Relaxed structures: GaN

In GaN, one Ga atom in 16 was replaced by B, Mn or Cd. All runs used one cell of 32 atoms, in which the atoms and the lattice relaxed.

GaN (F-43m), relaxed in r2SCAN+rVV10:
{"group": "F-43m", "cell": {"a": 4.488}, "sites": [["Ga", "4a", 0, 0, 0], ["N", "4d", 0.25, 0.25, 0.75]]}

B substituting for Ga in GaN (F-43m), 1 in 16, relaxed in r2SCAN:
{"group": "I-43m", "cell": {"a": 8.885}, "sites": [["B", "2a", 0, 0, 0], ["Ga", "6b", 0, 0, 0.5], ["Ga", "24g", 0.001, 0.2451, 0.2451], ["N", "8c", 0.1075, 0.1075, 0.8925], ["N", "24g", 0.1239, 0.3725, 0.6275]]}

B substituting for Ga in GaN (F-43m), 1 in 16, relaxed in PBEsol:
{"group": "I-43m", "cell": {"a": 8.883}, "sites": [["B", "2a", 0, 0, 0], ["Ga", "6b", 0, 0, 0.5], ["Ga", "24g", 0.0009, 0.2449, 0.2449], ["N", "8c", 0.107, 0.107, 0.893], ["N", "24g", 0.1239, 0.3724, 0.6276]]}

B substituting for Ga in GaN (F-43m), 1 in 16, relaxed in r2SCAN+rVV10:
{"group": "I-43m", "cell": {"a": 8.867}, "sites": [["B", "2a", 0, 0, 0], ["Ga", "6b", 0, 0, 0.5], ["Ga", "24g", 0.0009, 0.2451, 0.2451], ["N", "8c", 0.1075, 0.1075, 0.8925], ["N", "24g", 0.1239, 0.3725, 0.6275]]}

Mn substituting for Ga in GaN (F-43m), 1 in 16, spin-polarized, relaxed in r2SCAN:
{"group": "I-43m", "cell": {"a": 9.007}, "sites": [["Ga", "6b", 0, 0, 0.5], ["Ga", "24g", 0.0003, 0.2503, 0.2503], ["Mn", "2a", 0, 0, 0], ["N", "8c", 0.127, 0.127, 0.873], ["N", "24g", 0.1247, 0.1247, 0.375]]}

Mn substituting for Ga in GaN (F-43m), 1 in 16, spin-polarized, relaxed in PBEsol:
{"group": "I-43m", "cell": {"a": 9.0}, "sites": [["Ga", "6b", 0, 0, 0.5], ["Ga", "24g", 0.0004, 0.25, 0.25], ["Mn", "2a", 0, 0, 0], ["N", "8c", 0.1254, 0.1254, 0.8746], ["N", "24g", 0.1249, 0.3751, 0.6249]]}

Mn substituting for Ga in GaN (F-43m), 1 in 16, spin-polarized, relaxed in r2SCAN+rVV10:
{"group": "I-43m", "cell": {"a": 8.988}, "sites": [["Ga", "6b", 0, 0, 0.5], ["Ga", "24g", 0.0003, 0.2503, 0.2503], ["Mn", "2a", 0, 0, 0], ["N", "8c", 0.1269, 0.1269, 0.8731], ["N", "24g", 0.1248, 0.1248, 0.375]]}

Cd substituting for Ga in GaN (F-43m), 1 in 16, relaxed in r2SCAN:
{"group": "I-43m", "cell": {"a": 9.061}, "sites": [["Cd", "2a", 0, 0, 0], ["Ga", "6b", 0, 0, 0.5], ["Ga", "24g", 0.0007, 0.2519, 0.7481], ["N", "8c", 0.1385, 0.1385, 0.8615], ["N", "24g", 0.1231, 0.1231, 0.3745]]}

Cd substituting for Ga in GaN (F-43m), 1 in 16, relaxed in PBEsol:
{"group": "I-43m", "cell": {"a": 9.058}, "sites": [["Cd", "2a", 0, 0, 0], ["Ga", "6b", 0, 0, 0.5], ["Ga", "24g", 0.0005, 0.2518, 0.7482], ["N", "8c", 0.1379, 0.1379, 0.8621], ["N", "24g", 0.1232, 0.1232, 0.3745]]}

Cd substituting for Ga in GaN (F-43m), 1 in 16, relaxed in r2SCAN+rVV10:
{"group": "I-43m", "cell": {"a": 9.041}, "sites": [["Cd", "2a", 0, 0, 0], ["Ga", "6b", 0, 0, 0.5], ["Ga", "24g", 0.0006, 0.2519, 0.7481], ["N", "8c", 0.1385, 0.1385, 0.8615], ["N", "24g", 0.1232, 0.1232, 0.3745]]}
